Relaxed structures from a DFT study of interstitial N in HfZrO4 (Cmmm)

They can include metastable forms and reference structures, such as a clean host or a free molecule. Learned potentials proposed many of the starting structures, and made any amorphous part.

A periodic cell (Hf12NO48Zr12, charge -1), relaxed in r2SCAN:
73
Lattice="6.855 -6.8707 0 -6.855 -6.8707 0 0 0 -9.7154" pbc="T T T"
Hf -3.348 -10.274 -9.712
O -1.273 -10.329 -9.678
N -2.985 -4.785 -8.306
O -0.039 -12.472 -8.091
Zr 0.216 -10.385 -8.075
O -3.387 -9.004 -8.1
O 3.372 -8.99 -8.112
O 0.039 -8.24 -8.104
Zr 3.401 -6.881 -8.109
Zr -3.481 -6.846 -8.071
O 0.006 -5.589 -8.111
O 3.437 -4.781 -8.119
Zr 0.044 -3.48 -8.11
O 0.026 -1.361 -8.112
O -4.384 -4.891 -7.752
O -1.292 -10.357 -6.533
Hf -3.366 -10.331 -6.5
O -2.085 -6.914 -6.471
Hf -0.014 -6.933 -6.487
O 2.077 -6.887 -6.475
O 4.77 -6.916 -6.503
Hf -3.383 -3.513 -6.542
O 1.387 -3.453 -6.491
O -1.286 -3.403 -6.48
Hf -0.003 -0.075 -6.474
O 1.347 -10.104 -6.353
O -4.794 -7.083 -6.394
O 0.026 -12.44 -4.895
Zr -0.023 -10.314 -4.86
O -3.343 -9.035 -4.85
O 3.497 -9.015 -4.887
Zr 3.445 -6.925 -4.876
O 0.008 -5.569 -4.888
O -3.399 -4.807 -4.903
O 3.467 -4.79 -4.883
Zr 0.018 -3.463 -4.878
O -0.056 -8.195 -4.827
Zr -3.418 -6.933 -4.848
O -0.033 -1.347 -4.825
O 1.364 -10.341 -3.255
O 2.087 -6.867 -3.26
O 4.788 -6.836 -3.256
Hf -3.408 -3.48 -3.303
O -1.308 -3.502 -3.251
O 1.384 -3.465 -3.26
O -1.336 -10.341 -3.217
Hf -6.841 -6.863 -3.245
O -4.766 -6.892 -3.24
O -2.071 -6.872 -3.223
Hf 0.001 -6.857 -3.244
Hf 3.45 -3.481 -3.247
O 3.508 -8.961 -1.75
O 0.02 -8.212 -1.655
O 0.013 -1.337 -1.652
O 0.007 -12.439 -1.605
Zr 0.006 -10.321 -1.616
O -3.407 -9.004 -1.645
Zr -3.405 -6.862 -1.6
Zr 3.433 -6.855 -1.642
O 0.003 -5.565 -1.599
O -3.405 -4.754 -1.646
O 3.474 -4.771 -1.606
Zr 0.054 -3.454 -1.636
O 1.406 -10.262 -0.078
Hf 3.494 -10.194 -0.092
O -2.072 -7.001 -0.023
O -4.784 -6.908 -0.021
Hf -0.022 -6.936 -0.003
O 2.084 -6.913 -0.033
O 4.767 -6.934 -0.009
O 1.396 -3.458 -0.011
O -1.284 -3.354 -0.044
Hf -0.007 -0.047 -0.009

A periodic cell (Hf24NO96Zr24, charge +3), relaxed in r2SCAN:
145
Lattice="-13.71 0 0 -6.855 -6.8707 9.7154 -6.855 6.8707 9.7154" pbc="T T T"
O -2.09 0.016 0.03
Hf -13.714 -0.033 0.059
Zr -10.286 0.031 1.612
Zr -3.455 0.076 1.618
Hf -6.913 -0.156 3.212
O -8.945 -0.073 3.222
O -15.792 0.041 3.227
Hf -13.687 0.026 3.246
O -11.621 0.053 3.242
O -4.831 0.245 3.352
O -7.082 1.153 4.85
O -10.209 2.142 4.829
O -10.263 -2.091 4.856
O -3.446 -2.087 4.858
O -6.819 -1.424 4.855
O -13.722 -1.302 4.851
Zr -17.029 -0.062 4.853
Zr -10.272 0.026 4.856
O -13.703 1.349 4.854
O -3.492 2.197 4.862
Zr -5.574 2.382 4.885
Zr -13.597 3.456 4.893
O -4.843 0.27 6.339
O -5.474 -3.487 6.463
Hf -17.108 -3.42 6.489
O -15.037 -3.413 6.458
O -12.337 -3.43 6.453
Hf -10.25 -3.409 6.466
O -8.154 -3.447 6.489
Hf -6.932 -0.153 6.514
O -8.959 -0.055 6.502
O -15.798 0.034 6.485
Hf -13.692 0.027 6.457
O -11.629 0.038 6.456
O -12.306 3.436 6.491
O -14.952 3.457 6.476
Hf -10.182 3.451 6.486
O -5.338 3.413 6.556
O -8.202 3.488 6.561
Hf -16.942 3.609 6.573
Zr -13.692 -3.432 8.022
Zr -6.878 3.414 8.04
O -6.843 -5.561 8.114
O -13.709 -5.528 8.082
O -17.085 -4.711 8.108
O -10.236 -4.745 8.078
Zr -6.775 -3.44 8.084
O -17.15 -2.056 8.074
O -10.267 -2.096 8.091
O -6.79 -1.356 8.136
O -13.687 -1.325 8.057
Zr -10.318 0.031 8.109
Zr -17.179 0.091 8.089
O -13.69 1.325 8.095
O -6.869 1.286 8.052
O -10.272 2.135 8.12
O -17.043 2.175 8.087
Zr -13.613 3.446 8.131
O -10.295 4.789 8.114
O -6.825 5.549 8.124
O -13.68 5.569 8.109
O -17.066 4.827 8.156
Hf -13.729 -0.038 9.646
O -18.48 -6.82 9.72
O -15.786 -6.829 9.717
Hf -13.718 -6.827 9.69
O -11.633 -6.785 9.726
O -19.144 -3.453 9.72
O -12.304 -3.453 9.694
Hf -17.058 -3.373 9.728
O -14.977 -3.402 9.721
Hf -10.183 -3.433 9.663
O -8.13 -3.432 9.692
O -15.809 0.011 9.672
O -11.644 -0.002 9.729
O -8.94 0.023 9.71
Hf -6.866 0.042 9.731
O -18.486 0.059 9.708
O -19.185 3.427 9.715
O -12.324 3.432 9.742
O -15.015 3.451 9.71
Hf -10.244 3.486 9.718
O -8.173 3.453 9.714
Hf -17.12 3.451 9.751
Zr -13.544 -3.457 11.229
O -20.545 -5.534 11.338
O -10.17 -4.703 11.327
Zr -20.508 -3.425 11.294
O -10.21 -2.069 11.276
O -20.541 -1.318 11.323
O -13.697 -1.343 11.341
Zr -17.137 0.036 11.331
Zr -10.278 0.055 11.326
O -20.563 1.33 11.343
O -13.718 1.323 11.267
O -17.104 2.136 11.344
O -10.258 2.142 11.335
Zr -20.522 3.437 11.304
Zr -13.699 3.447 11.319
O -17.116 4.789 11.341
O -13.659 5.538 11.285
O -13.756 -5.53 11.393
O -16.996 -4.7 11.377
O -17.067 -2.084 11.355
O -10.309 4.816 11.368
O -20.54 5.554 11.362
Hf -13.719 0.108 12.816
O -12.184 -3.52 12.853
O -19.157 -3.421 12.938
Hf -10.072 -3.287 12.867
O -22.649 -0.008 12.948
O -18.474 0.011 12.948
O -15.78 0.049 12.935
O -19.193 3.442 12.947
O -12.351 3.378 12.95
Hf -10.26 3.445 12.938
O -21.895 3.455 12.94
O -21.799 -3.422 12.962
Hf -17.198 -3.39 12.974
Hf -20.557 0.002 12.954
O -11.652 -0.031 12.96
O -15.024 3.416 12.951
Hf -17.116 3.467 12.962
O -14.889 -3.053 13.242
N -14.098 -2.78 14.213
O -13.956 -1.534 14.448
Zr -20.544 3.442 14.532
O -23.931 -2.084 14.565
O -17.125 -2.085 14.576
O -20.533 -1.317 14.572
Zr -23.984 0.044 14.57
Zr -17.124 0.033 14.569
O -13.694 1.194 14.578
O -20.567 1.329 14.565
O -23.968 2.135 14.575
O -17.098 2.138 14.572
Zr -13.688 3.343 14.567
O -22.645 0.003 16.194
Hf -20.551 0.007 16.182
O -18.471 0.037 16.189
O -15.764 -0.023 16.194
O -11.64 -0.038 16.183
Hf -13.704 0.042 16.322
Zr -17.139 0.008 17.809
Zr -23.983 0.068 17.82

A periodic cell (Hf12NO48Zr12, charge +3), relaxed in r2SCAN:
73
Lattice="6.855 -6.8707 0 -6.855 -6.8707 0 0 0 -9.7154" pbc="T T T"
O -4.845 -6.905 -9.71
O -2.125 -6.883 -9.706
Hf -3.303 -3.444 -9.696
O 4.747 -6.799 -9.647
O -1.2 -3.521 -9.566
Zr 0.618 -3.842 -8.239
O 0.027 -12.48 -8.105
Zr 0.035 -10.328 -8.135
O -3.401 -8.987 -8.103
O 3.433 -8.953 -8.091
O -0.031 -8.26 -8.102
Zr -3.483 -6.874 -8.095
Zr 3.315 -6.825 -8.097
O 0.012 -5.679 -8.098
O -3.398 -4.741 -8.061
O 2.955 -4.671 -8.146
O -0.257 -1.697 -7.897
N -1.223 -1.999 -7.097
O -1.224 -3.267 -6.816
O -1.332 -10.387 -6.504
Hf -3.371 -10.288 -6.455
O 1.303 -10.331 -6.451
Hf 3.254 -10.323 -6.464
Hf -0.062 -6.973 -6.456
O -4.858 -6.862 -6.486
O -2.126 -6.898 -6.482
O 2.023 -6.932 -6.456
O 4.697 -6.552 -6.509
O 1.381 -3.337 -6.43
Hf -0.067 -13.514 -6.345
O -3.397 -8.982 -4.867
O 3.496 -8.97 -4.914
Zr -3.462 -6.868 -4.855
Zr 3.389 -6.84 -4.859
O -0.029 -5.507 -4.925
O -3.38 -4.736 -4.887
O -0.051 -1.309 -4.913
O -0.001 -12.375 -4.763
Zr -0.061 -10.244 -4.817
O -0.045 -8.183 -4.816
O 3.352 -4.725 -4.838
Zr 0.213 -3.441 -4.733
O 1.388 -10.273 -3.275
O 4.75 -6.871 -3.258
O -2.113 -6.831 -3.252
Hf -3.387 -3.395 -3.255
O -1.298 -3.411 -3.313
Hf -3.367 -10.302 -3.221
O -1.311 -10.31 -3.206
O -4.812 -6.9 -3.236
Hf -0.036 -6.782 -3.24
O 2.052 -6.848 -3.231
O 1.372 -3.391 -3.164
Hf -0.039 -0.093 -3.24
O -0.005 -12.398 -1.679
O -0.032 -8.198 -1.681
Zr 0.12 -10.266 -1.639
O -3.347 -8.954 -1.638
O 3.554 -8.984 -1.601
Zr 3.408 -6.853 -1.621
Zr -3.454 -6.843 -1.628
O -0.049 -5.545 -1.586
O -3.359 -4.73 -1.627
O 3.487 -4.749 -1.622
Zr -0.146 -3.42 -1.582
O -0.105 -1.298 -1.57
O 1.449 -3.332 -0.239
Hf -0.053 -13.571 -0.129
Hf -3.32 -10.246 -0.065
O -1.278 -10.376 -0.012
O 1.417 -10.321 -0.001
Hf -0.064 -6.979 -0.048
O 2.029 -6.902 -0.038

A periodic cell (Hf24NO96Zr24, charge +3), relaxed in r2SCAN:
145
Lattice="-13.71 0 0 -6.855 -6.8707 9.7154 -6.855 6.8707 9.7154" pbc="T T T"
Hf -13.719 0.017 0.028
Zr -10.296 -0.019 1.621
Zr -3.489 -0.019 1.614
Hf -13.725 0.019 3.216
O -11.632 0.022 3.243
O -8.928 -0.024 3.234
O -15.818 0.079 3.197
Hf -6.871 -0.112 3.267
O -4.798 -0.036 3.258
O -10.246 -2.109 4.844
O -13.724 -1.33 4.814
O -13.714 1.325 4.849
O -6.868 1.351 4.811
O -10.208 2.13 4.822
Zr -6.848 -3.391 4.882
O -17.121 -2.112 4.852
O -6.86 -1.322 4.903
Zr -10.276 -0.01 4.854
Zr -3.426 0.001 4.854
O -3.443 2.122 4.857
Zr -13.751 3.435 4.875
Zr -6.682 3.42 5
O -15.044 -3.449 6.426
Hf -13.711 -0.047 6.4
O -12.336 3.438 6.437
Hf -17.116 -3.435 6.472
O -12.357 -3.415 6.481
Hf -10.271 -3.429 6.468
O -8.166 -3.438 6.492
O -5.473 -3.415 6.479
O -15.789 0.008 6.466
O -11.63 -0.009 6.466
O -8.934 0.027 6.478
Hf -6.858 0.029 6.509
O -4.773 0.004 6.487
Hf -17.074 3.417 6.503
O -15.031 3.411 6.49
O -8.153 3.442 6.461
O -5.472 3.44 6.54
Hf -10.243 3.458 6.467
O -13.695 1.33 8.042
O -13.72 5.517 8.04
O -13.715 -5.576 8.117
O -6.838 -5.551 8.105
O -17.067 -4.755 8.106
O -10.235 -4.748 8.088
Zr -13.787 -3.435 8.062
Zr -6.776 -3.435 8.082
O -17.031 -2.13 8.118
O -10.198 -2.091 8.075
O -13.764 -1.31 8.082
O -6.85 -1.314 8.093
Zr -17.129 -0.015 8.098
Zr -10.279 0.015 8.089
O -6.862 1.332 8.11
O -17.109 2.101 8.106
O -10.272 2.125 8.082
Zr -13.656 3.455 8.09
O -17.107 4.756 8.09
O -10.248 4.76 8.09
O -6.884 5.537 8.141
Zr -6.895 3.427 8.176
O -12.24 -3.336 9.493
Hf -13.728 0.117 9.559
O -18.486 -6.864 9.718
Hf -16.993 -3.458 9.732
O -8.139 -3.467 9.718
O -19.133 -3.431 9.721
Hf -10.164 -3.388 9.655
O -11.675 -0.074 9.72
Hf -20.57 -0.002 9.725
O -18.479 0 9.713
O -8.95 0.011 9.721
O -19.211 3.444 9.715
Hf -17.122 3.447 9.709
O -15.024 3.392 9.702
O -12.355 3.402 9.711
Hf -10.279 3.438 9.715
Hf -13.742 6.741 9.661
O -15.794 6.84 9.721
O -11.657 6.822 9.686
O -8.958 -6.801 9.756
O -14.886 -3.53 9.823
O -15.767 -0.025 9.75
O -8.205 3.426 9.751
Zr -13.093 -3.855 11.182
O -13.674 -5.695 11.326
O -20.53 -5.531 11.335
O -10.68 -4.694 11.296
Zr -20.511 -3.428 11.291
O -10.264 -2.117 11.324
O -20.566 -1.332 11.328
Zr -10.302 0.009 11.334
Zr -17.164 0.052 11.345
O -13.682 1.215 11.324
O -20.552 1.317 11.34
O -17.158 2.13 11.316
O -10.297 2.112 11.329
Zr -13.697 3.381 11.339
O -17.11 4.755 11.341
O -10.303 4.765 11.335
O -13.716 5.47 11.338
O -20.572 5.553 11.339
O -17.087 -4.752 11.373
O -17.077 -2.107 11.351
Zr -20.542 3.434 11.36
O -13.956 -1.728 11.544
N -14.913 -2.04 12.348
O -14.909 -3.308 12.627
O -21.904 -3.482 12.91
O -22.669 -0.01 12.949
Hf -20.585 -0.014 12.945
O -11.682 -0.038 12.943
O -19.195 3.44 12.949
Hf -17.294 -3.46 12.965
O -19.236 -3.425 12.969
O -12.335 -3.381 13.009
Hf -10.223 -3.406 12.977
O -18.491 -0.042 12.957
O -15.801 0.24 12.974
O -21.897 3.424 12.952
Hf -17.113 3.425 12.954
O -15.03 3.374 12.965
O -12.364 3.396 12.964
Hf -10.267 3.428 12.957
Hf -13.73 0.196 13.12
O -17.051 -2.114 14.52
O -23.974 -2.124 14.582
O -20.587 -1.333 14.568
O -13.736 -1.32 14.561
Zr -17.143 0.021 14.577
Zr -10.294 0.003 14.578
O -20.55 1.318 14.551
O -17.166 2.126 14.589
O -10.291 2.106 14.573
Zr -20.518 3.421 14.562
O -13.671 1.355 14.679
O -22.652 0.006 16.179
Hf -20.568 0.032 16.163
O -18.484 -0.002 16.195
O -15.79 -0.006 16.193
O -11.638 -0.031 16.202
Hf -13.721 -0.044 16.273
Zr -23.996 0 17.811
Zr -17.136 0.02 17.815

A periodic cell (Hf12NO48Zr12, charge +3), relaxed in r2SCAN:
73
Lattice="6.855 -6.8707 0 -6.855 -6.8707 0 0 0 -9.7154" pbc="T T T"
O -1.373 -10.326 -9.684
Hf 3.39 -10.206 -9.687
Hf -6.776 -6.866 -9.683
O -4.718 -6.842 -9.665
Hf 3.393 -3.511 -9.701
O -1.378 -3.397 -9.697
O 4.818 -6.9 -9.634
O 0.078 -12.421 -8.081
Zr -0.01 -10.316 -8.077
O -3.456 -8.958 -8.149
O 0.135 -8.186 -8.063
Zr -3.281 -6.891 -8.099
O 0.067 -5.57 -8.091
O -3.416 -4.761 -8.131
Zr -0.015 -3.459 -8.09
O 0.1 -1.346 -8.102
O 3.332 -8.991 -8.032
Zr 3.305 -6.865 -8.04
O 3.394 -4.739 -8.043
O 4.905 -6.957 -6.712
Hf -3.466 -3.578 -6.577
O -1.392 -10.27 -6.493
Hf -3.491 -10.172 -6.511
Hf -6.721 -6.931 -6.529
O -4.684 -6.785 -6.472
O -1.993 -6.842 -6.458
O -1.405 -3.398 -6.456
O 1.307 -3.413 -6.451
O 1.327 -10.372 -6.387
Hf 0.154 -6.848 -6.444
O 2.23 -6.743 -6.337
Zr 4.132 -6.401 -4.982
O -0.487 -12.507 -4.889
Zr -3.369 -6.823 -4.881
Zr -0.106 -10.331 -4.838
O -3.453 -8.894 -4.848
O 3.314 -8.564 -4.831
O 0.046 -8.224 -4.835
O 0.046 -5.562 -4.798
O -3.395 -4.673 -4.837
O 3.426 -4.601 -4.844
Zr -0.058 -3.429 -4.836
O 0.045 -1.314 -4.85
N 2.387 -8.377 -3.962
O 2.284 -7.137 -3.617
O 1.257 -10.628 -3.245
Hf -3.494 -10.177 -3.204
O -1.406 -10.227 -3.203
O 4.832 -6.972 -3.172
Hf -6.773 -6.903 -3.191
O -2.096 -6.857 -3.197
Hf -0.149 -6.873 -3.213
O -4.738 -6.775 -3.248
O -1.432 -3.426 -3.228
O 1.303 -3.393 -3.226
Hf -3.517 -3.632 -3.075
O 0.096 -8.209 -1.655
O 3.406 -4.788 -1.681
O -0.067 -12.453 -1.586
Zr -0.047 -10.342 -1.6
O -3.471 -8.977 -1.554
O 3.379 -8.981 -1.647
Zr -3.467 -6.915 -1.56
O 0.071 -5.573 -1.646
Zr -0.039 -3.446 -1.603
O 0.06 -1.326 -1.606
Zr 3.651 -6.85 -1.481
O -3.424 -4.782 -1.513
O 2.145 -6.871 -0.053
O 1.325 -10.305 -0.001
O -2.021 -6.89 -0.025
Hf 0.065 -6.906 -0.001
O 1.318 -3.481 0

A periodic cell (Hf24NO96Zr24, charge +3), relaxed in r2SCAN:
145
Lattice="-13.71 0 0 -6.855 -6.8707 9.7154 -6.855 6.8707 9.7154" pbc="T T T"
Hf -13.631 0.019 0.028
O -2.033 -0.003 0.057
Zr -10.209 -0.007 1.613
Zr -3.447 0.008 1.701
O -15.77 -0.01 3.241
Hf -13.68 -0.013 3.235
O -11.585 0.046 3.224
O -8.915 0.04 3.237
Hf -6.837 -0.001 3.235
O -4.765 0.012 3.271
O -13.718 1.302 4.841
Zr -13.715 -3.422 4.862
Zr -6.911 -3.408 4.853
O -17.139 -2.118 4.864
O -10.281 -2.024 4.861
O -13.671 -1.323 4.864
O -6.864 -1.329 4.857
Zr -17.106 0.003 4.884
Zr -10.262 0.066 4.863
O -6.859 1.324 4.853
O -17.116 2.118 4.864
O -10.256 2.232 4.854
Zr -13.73 3.382 4.871
Zr -6.874 3.426 4.859
O -5.529 -3.521 6.434
Hf -17.145 -3.453 6.459
O -15.051 -3.459 6.483
O -12.348 -3.404 6.473
O -8.218 -3.398 6.498
Hf -10.294 -3.311 6.505
O -15.757 -0.007 6.47
Hf -13.674 0.003 6.478
O -8.926 0.04 6.487
Hf -6.828 0.008 6.483
O -4.75 0.013 6.475
O -11.591 0.063 6.491
O -12.383 3.185 6.513
O -5.529 3.446 6.473
Hf -17.154 3.452 6.468
O -15.061 3.483 6.48
O -8.255 3.476 6.468
Hf -10.316 3.249 6.654
O -10.289 -4.788 8.042
O -13.598 5.541 8.045
O -13.604 -5.575 8.052
O -6.853 -5.559 8.094
O -17.129 -4.759 8.089
Zr -13.694 -3.434 8.093
Zr -6.845 -3.438 8.094
O -17.144 -2.104 8.054
O -10.277 -2.111 8.147
O -13.66 -1.333 8.083
O -6.826 -1.324 8.091
Zr -17.077 0.017 8.088
Zr -10.262 -0.043 8.122
O -13.734 1.303 8.113
O -6.855 1.329 8.097
O -17.113 2.12 8.074
Zr -13.72 3.406 8.105
Zr -6.868 3.429 8.1
O -17.155 4.773 8.091
O -10.301 4.757 8.092
O -6.82 5.558 8.105
O -10.242 2.083 8.202
Hf -17.129 -3.386 9.644
O -18.444 -6.841 9.727
O -12.35 -3.469 9.716
Hf -10.275 -3.468 9.747
O -19.207 -3.445 9.705
O -15.046 -3.431 9.705
O -8.19 -3.442 9.726
Hf -20.527 -0.002 9.713
O -18.459 0.021 9.664
O -15.771 -0.019 9.715
Hf -13.685 -0.01 9.704
O -11.581 0.004 9.732
O -8.886 -0.018 9.716
O -19.223 3.429 9.701
Hf -17.14 3.409 9.687
O -15.055 3.438 9.725
O -12.358 3.438 9.719
O -8.207 3.466 9.725
Hf -13.651 6.844 9.703
O -11.564 6.863 9.704
Hf -10.29 3.478 9.803
O -13.687 -5.564 11.317
O -20.526 -5.538 11.345
O -17.112 -4.757 11.284
O -10.277 -4.768 11.35
Zr -13.692 -3.456 11.328
Zr -20.545 -3.42 11.339
O -17.181 -2.118 11.32
O -10.268 -2.122 11.331
O -13.607 -1.35 11.313
Zr -17.202 0.01 11.303
Zr -10.185 -0.002 11.322
O -20.489 1.319 11.345
O -13.643 1.31 11.323
O -10.257 2.114 11.346
Zr -20.565 3.434 11.333
Zr -13.703 3.412 11.34
O -17.142 4.8 11.276
O -13.665 5.544 11.33
O -20.527 5.551 11.327
O -20.444 -1.307 11.357
O -17.135 2.152 11.355
O -10.303 4.768 11.384
O -15.642 -0.083 12.712
Hf -17.142 -3.536 12.806
Hf -13.569 -0.056 12.883
O -15.081 3.482 12.928
Hf -17.168 3.579 12.897
O -21.897 -3.437 12.953
O -19.185 -3.411 12.991
O -15.088 -3.366 12.954
O -12.368 -3.449 12.962
Hf -10.28 -3.434 12.965
O -22.544 -0.006 12.96
Hf -20.39 0.022 12.972
O -11.547 0.037 12.96
O -18.304 0.123 13.044
O -21.906 3.427 12.96
O -12.38 3.358 13
Hf -10.285 3.416 12.987
O -19.217 3.471 12.957
Zr -16.438 0.469 14.421
Zr -23.914 -0.008 14.53
O -14.138 1.252 14.532
O -10.277 -2.102 14.566
O -17.254 -1.675 14.613
O -20.471 -1.338 14.59
O -13.68 -1.316 14.56
O -20.489 1.31 14.619
O -23.943 2.095 14.578
O -17.112 2.275 14.566
N -18.179 -1.475 15.477
O -18.27 -0.231 15.815
O -11.603 0.05 16.146
O -22.637 -0.018 16.209
Hf -20.694 0.002 16.198
Hf -13.63 -0.037 16.222
O -15.739 -0.059 16.255
Zr -24.017 0.003 17.828
Zr -16.956 0.014 17.95
O -22.602 0.001 19.389

A periodic cell (Hf12NO48Zr12, atomic moments summing to 0.8 μB), relaxed in r2SCAN:
73
Lattice="6.855 -6.8707 0 -6.855 -6.8707 0 0 0 -9.7154" pbc="T T T"
Hf -3.42 -10.29 -9.708
O 1.354 -10.324 -9.7
Hf 0.011 -6.879 -9.714
O 4.737 -6.909 -9.712
Hf -3.416 -3.459 -9.699
O 1.355 -3.432 -9.711
O -4.884 -6.135 -9.57
O -0.11 -12.424 -8.068
Zr -0.013 -10.325 -8.087
O 3.425 -8.992 -8.098
O -0.029 -8.203 -8.098
Zr -3.36 -6.88 -8.093
Zr 3.41 -6.881 -8.09
O -0.01 -5.56 -8.088
O 3.431 -4.775 -8.105
Zr -0.007 -3.445 -8.091
O -0.053 -1.332 -8.077
O -3.311 -9.022 -8.048
O -3.291 -4.745 -8.047
O 1.364 -10.327 -6.493
O -4.782 -6.88 -6.529
Hf -0.006 -6.89 -6.472
O 2.067 -6.888 -6.481
O 4.753 -6.896 -6.463
Hf 6.829 -6.879 -6.482
Hf 3.448 -3.462 -6.47
Hf -3.404 -3.439 -6.47
O 1.365 -3.445 -6.49
O -1.327 -10.329 -6.44
O -2.093 -6.902 -6.449
O -1.32 -3.425 -6.447
O 0.021 -12.435 -4.859
Zr 0.038 -10.324 -4.853
O 0.022 -8.208 -4.855
Zr -3.5 -6.894 -4.885
Zr 3.414 -6.892 -4.857
O 0.012 -5.565 -4.856
O -3.442 -4.781 -4.853
Zr 0.038 -3.445 -4.854
O 0.021 -1.332 -4.855
O -3.448 -9.003 -4.849
O 3.431 -8.994 -4.84
O 3.429 -4.787 -4.85
O -1.324 -10.333 -3.251
O -2.083 -6.909 -3.28
O 4.756 -6.873 -3.251
O -1.329 -3.459 -3.256
O 1.366 -10.325 -3.216
O -4.773 -6.885 -3.199
Hf 0.017 -6.887 -3.241
O 2.073 -6.889 -3.227
Hf 6.836 -6.886 -3.24
Hf 3.452 -3.474 -3.235
Hf -3.405 -3.448 -3.233
O 1.365 -3.444 -3.217
O -3.34 -9.01 -1.651
Zr -3.325 -6.892 -1.687
O -0.111 -1.341 -1.656
O -0.04 -12.441 -1.633
Zr 0.005 -10.327 -1.614
O 3.434 -9.004 -1.606
O -0.016 -8.207 -1.617
Zr 3.425 -6.887 -1.621
O -0.017 -5.564 -1.626
O -3.363 -4.775 -1.632
O 3.433 -4.776 -1.597
Zr -0.001 -3.441 -1.619
O -1.338 -10.326 -0.004
N -4.822 -7.517 -0.002
O 2.07 -6.883 -0.002
Hf 6.778 -6.892 -0.008
O -2.078 -6.842 -0.01
O -1.336 -3.44 0.001

A periodic cell (Hf12NO48Zr12, atomic moments summing to 0.8 μB), relaxed in r2SCAN:
73
Lattice="6.855 -6.8707 0 -6.855 -6.8707 0 0 0 -9.7154" pbc="T T T"
O -1.35 -10.339 -9.696
O 1.334 -10.337 -9.698
O -2.067 -6.892 -9.704
Hf 0.026 -6.864 -9.703
O -4.749 -6.76 -9.661
O 4.81 -6.846 -9.689
O 1.347 -3.583 -9.659
O -1.352 -3.452 -9.681
Hf 3.406 -3.469 -9.698
Hf -3.436 -3.45 -9.704
Hf 0.035 -13.582 -9.589
Zr -0.016 -10.261 -8.073
O -3.45 -8.98 -8.107
O 3.415 -8.98 -8.104
O 0.008 -8.191 -8.094
Zr -3.402 -6.868 -8.075
Zr 3.423 -6.871 -8.103
O -0.033 -5.56 -8.077
O 3.452 -4.762 -8.06
O -3.415 -4.749 -8.066
Zr -0.006 -3.439 -8.085
O 0.004 -1.306 -8.112
O 0.018 -12.394 -7.996
Hf -3.446 -10.284 -6.465
O -1.358 -10.275 -6.462
O 1.336 -10.271 -6.463
Hf 3.42 -10.283 -6.465
O -4.778 -6.906 -6.466
Hf -0.006 -6.865 -6.467
O 2.065 -6.876 -6.505
O 4.764 -6.906 -6.468
O -1.354 -3.421 -6.454
O 1.333 -3.42 -6.472
O -2.079 -6.879 -6.443
Hf -0.014 -0.074 -6.434
O -0.026 -12.415 -4.89
Zr 3.379 -6.86 -4.864
O 0.046 -5.571 -4.854
O -3.481 -4.766 -4.882
O 3.364 -4.741 -4.872
Zr -0.005 -10.294 -4.848
O -3.442 -8.982 -4.829
O 3.431 -8.983 -4.821
O -0.002 -8.202 -4.847
Zr -3.448 -6.872 -4.841
Zr -0.013 -3.456 -4.834
O -0.001 -1.326 -4.803
Hf -0.01 -13.634 -3.262
O 4.729 -6.673 -3.326
O -1.381 -3.647 -3.299
O 1.327 -10.352 -3.225
O -1.359 -10.316 -3.227
O -2.089 -6.884 -3.224
Hf -0.001 -6.891 -3.232
O 2.077 -6.894 -3.204
O -4.783 -6.838 -3.223
Hf -3.425 -3.479 -3.234
Hf 3.407 -3.452 -3.226
O 1.326 -3.441 -3.213
N -0.704 -1.495 -1.952
O -0.016 -12.437 -1.591
Zr -0.013 -10.29 -1.607
O -3.453 -8.994 -1.594
O 3.424 -8.998 -1.627
O 0.001 -8.214 -1.602
Zr -3.422 -6.885 -1.596
Zr 3.51 -6.885 -1.642
O -0.037 -5.596 -1.615
O -3.426 -4.771 -1.597
O 3.424 -4.769 -1.609
Zr -0.021 -3.521 -1.597
O 0.538 -1.408 -1.346
O 2.103 -6.862 -0.022
